Relaxed structures: SiGe5N8

One point defect at a time was put into SiGe5N8: N vacancy (site 3 of 8); Ge vacancy (site 2 of 5). The perfect cell has 28 atoms. Its lattice was held, and the atoms relaxed.

A neutral Ge vacancy (site 2 of 5) in SiGe5N8 (Pm), 28-atom cell, spin-polarized, relaxed in PBE (Quantum ESPRESSO):
27
Lattice="0 0 6.1611 4.0222 6.9607 0 -4.0375 6.9695 0" pbc="T T T"
N -1.075 2.125 0.77
N 2.575 4.937 0.77
N -1.447 6.863 0.77
Si 1.499 8.079 0.77
N 0.203 9.232 0.77
Ge 0.176 11.078 0.77
Ge -0.245 2.76 2.325
N -0.065 4.632 2.316
Ge 1.657 5.328 2.311
Ge -1.515 5.817 2.266
N 1.467 7.205 2.326
N -2.489 9.295 2.329
N 1.046 11.619 2.302
N -1.176 2.211 3.851
N 2.543 4.802 3.851
N -1.567 6.763 3.851
Si 1.443 8.141 3.851
Ge -1.704 8.6 3.851
N 0.061 9.214 3.851
Ge 0.238 11.059 3.851
Ge -0.245 2.76 5.376
N -0.065 4.632 5.386
Ge 1.657 5.328 5.39
Ge -1.515 5.817 5.435
N 1.467 7.205 5.375
N -2.489 9.295 5.372
N 1.046 11.619 5.399
